Ru6CoCu (Pm-3)

Ru6CoCu was modelled from Ru6CoAg (Pm-3; itself made from Mo3Pt by substitution) by replacing Ag by Cu.

Structure relaxed by r2SCAN in the program VASP. Also run on that structure: GAM (VASP). Relaxed separately: PBEsol (VASP) and the machine-learned potential MACE-MPA-0.

Computing times, on virtual CPUs of a shared AMD EPYC server
Method | k-points | One run
r2SCAN (VASP) | 8×8×8 | not given
PBEsol (VASP) | 8×8×8 | not given
GAM (VASP) | 8×8×8 | not given
MACE-MPA-0 | n/a | under 1 s on 1 CPU
PBEsol+DMFT (w2dynamics) | 10×10×10 | 22 min on 8 CPUs
One run is the wall time to compute the 8-atom cell from scratch, at fixed geometry with those k-points, plus any analysis of its bands, orbitals and charges, which differs between methods. DMFT's k-points and times are for primitive cells, which can have fewer atoms, and one run covers its bands and all the iterations of its loop.

A machine-learned potential finds that this structure, once disturbed, distorts and gains at least 51 meV per atom. In a related crystal, the spin moment per atom still moved on a denser k-mesh. r2SCAN tends to overstate a metal's moments. GAM is a nonseparable gradient functional of the Minnesota family, made for molecules, including those with transition metals. The density of states is a broadened average over interpolated bands, and can be 20% or more from the value at the Fermi level itself. Bulk Ru6CoCu was computed with parallel spins. At its relaxed geometry under PBEsol, one antiparallel start ends about 80 meV per magnetic atom higher, and no other order was tried. That test may not hold for r2SCAN, which finds much larger moments.

Cubic, Pm-3 (No. 200), with a = 4.746 Å
Co 1a (0, 0, 0)
Ru 6f (0, 1/2, 0.250)
Cu 1b (1/2, 1/2, 1/2)

Method | Formation energy (eV/atom) | Spin moment per atom (μB) | Volume per atom (Å³) | Density of states at E_F (states/eV per atom)
r2SCAN | 0.418 | 0.38 | 13.36 | 1.28
PBEsol | 0.434 | 0.15 | 13.08 | 1.28
MACE-MPA-0 | 0.446 | n/a | 13.71 | n/a
GAM | n/a | 0.54 | n/a | 1.43

It has no band gap in r2SCAN, and the states at the Fermi level are mainly Ru d. Dynamical mean-field theory (PBEsol+DMFT in w2dynamics; U = 7.3 eV and J = 0.88 eV on Co d; U = 9.4 eV and J = 0.98 eV on Cu d; U = 4.7 eV and J = 0.62 eV on Ru d) describes the paramagnet at 600 K. Such results depend on U and J. The paramagnet is a Fermi liquid. It has a mass enhancement of 1.6 and unscreened d moments of up to 0.7 μB.

At 0 K, MACE-MPA-0 finds it unstable, with imaginary vibration at the zone centre (down to 83i cm⁻¹). In r2SCAN it is unstable against its elements.